Relaxed structures: InAlBi2

In InAlBi2, one Al atom in 8 was replaced by Si or Ga. All runs used one cell of 32 atoms, in which the atoms and the lattice relaxed.

InAlBi2 (P-4m2), relaxed in PBEsol (VASP):
{"group": "P-4m2", "cell": {"a": 4.609, "c": 6.571}, "sites": [["Al", "1a", 0, 0, 0], ["Bi", "2g", 0, 0.5, 0.2332], ["In", "1c", 0.5, 0.5, 0.5]]}

Si substituting for Al in InAlBi2 (P-4m2), 1 in 8, relaxed in PBEsol (VASP):
{"group": "I-42m", "cell": {"a": 13.059, "c": 13.119}, "sites": [["Al", "2b", 0, 0, 0.5], ["Al", "4c", 0, 0.5, 0], ["Al", "8i", 0.248, 0.248, 0.9965], ["Bi", "8i", 0.1226, 0.1226, 0.1165], ["Bi", "8i", 0.1269, 0.1269, 0.6139], ["Bi", "16j", 0.1239, 0.3741, 0.3823], ["In", "16j", 0.0035, 0.2492, 0.7499], ["Si", "2a", 0, 0, 0]]}

Ga substituting for Al in InAlBi2 (P-4m2), 1 in 8, relaxed in PBEsol (VASP):
{"group": "I-42m", "cell": {"a": 13.034, "c": 13.146}, "sites": [["Al", "2b", 0, 0, 0.5], ["Al", "4c", 0, 0.5, 0], ["Al", "8i", 0.2497, 0.2497, 0.9998], ["Bi", "8i", 0.1245, 0.1245, 0.1166], ["Bi", "8i", 0.1252, 0.1252, 0.6164], ["Bi", "16j", 0.125, 0.375, 0.3834], ["Ga", "2a", 0, 0, 0], ["In", "16j", 0.0001, 0.2499, 0.75]]}
